Magnetic moments of K4Ni2VO6 (C2/m)

The starting structure is that of K4Ni3O6 (C2/m), with the Ni on one of its sites replaced by V.

Method
VASP relaxed the atoms and the lattice in PBE+U, with PBE PAW potentials (O, K_sv, V_pv, Ni_pv), a 520 eV cutoff, Gaussian smearing of 0.05 eV, U = 3.25 eV on V d, U = 6.2 eV on Ni d and 5×5×3 k-points along the computed cell's own vectors. r2SCAN was run once at that geometry, with no U, from the same starting spins. The spins are collinear and spin–orbit coupling is left out, so no moment has an orbital part. An atom's moment is the part within a sphere round it, so the atoms' moments needn't add up to the cell's. In a test, such moments on V to Ni lay typically 0.2 to 0.4 μB from measured ordered moments. In a test, a search of spin orders like the one below ended with antiparallel spins for three in four known antiferromagnets, and with parallel ones for seven in eight ferromagnets.

Computing times, on virtual CPUs of a shared Intel Xeon server
Method | k-points | Work | Runs | Total CPU time
PBE+U (VASP) | 5×5×3 | 1 cell of 13 atoms, relaxed | 16 | 21 h
r2SCAN (VASP) | 5×5×3 | 1 cell of 13 atoms, fixed geometry | 1 | 34 min
A total includes any relaxation, mostly from another method's geometry, and further runs for band edges, spin states, other properties or references, whose cells and meshes can differ.

The PBE+U formation energy is against the pure elements, each relaxed by the same method but with no U on V or Ni. It includes the fitted corrections of Wang et al. (2021) that the Materials Project uses: −0.687 eV for each O, −1.700 eV for each V and −2.541 eV for each Ni. In a test on known compounds, such values lay typically 0.05 eV per atom from measured enthalpies, and over 0.18 in one case of ten. It doesn't show whether the crystal is stable against other compounds.

Results
Net spin moment of the 13-atom cell: PBE+U gives 1.00 μB, r2SCAN gives 1.00 μB
Formation energy: PBE+U gives −1.560 eV/atom
Volume: PBE+U gives 17.09 Å³ per atom

In PBE+U the state given has parallel spins, and a gap at the computed k-points. Its spins started with sizes of 3 μB on V and 1 μB on Ni. The crystal was first relaxed from a start with parallel spins, and two other patterns of signs were then tried at that geometry. The first state is the one given. The nearest other had antiparallel spins that cancel, and lay within 1 meV per atom of V of it, above or below. So small a difference leaves the true order open. The same was done from high starting moments on Ni, which ended 21 meV per atom higher, with up to 1.7 μB on Ni. The relaxation kept the symmetry of the atoms and their starting spins. Any distortions of under 0.02 Å were then averaged out.

Structure
The crystal is monoclinic (C2/m). Its 13-atom cell in POSCAR format:
K4Ni2VO6
1.0
4.5717 -3.1148 -0.0132
4.5717 3.1148 -0.0132
-0.1756 0 7.8024
O K V Ni
6 4 1 2
Direct
0.718 0.127 0.8499
0.127 0.718 0.8499
0.282 0.873 0.1501
0.873 0.282 0.1501
0.7996 0.2004 0.5
0.2004 0.7996 0.5
0.6825 0.6825 0.3831
0.3175 0.3175 0.6169
0.6405 0.6405 0.8631
0.3595 0.3595 0.1369
0 0 0
0.9601 0.9601 0.6682
0.0399 0.0399 0.3318

Spin moments in μB, in the same order of atoms:
PBE+U: −0.05 −0.05 −0.05 −0.05 0.00 0.00 0.00 0.00 0.00 0.00 0.94 0.03 0.03
r2SCAN: −0.04 −0.04 −0.04 −0.04 0.01 0.01 0.00 0.00 0.00 0.00 0.82 0.06 0.06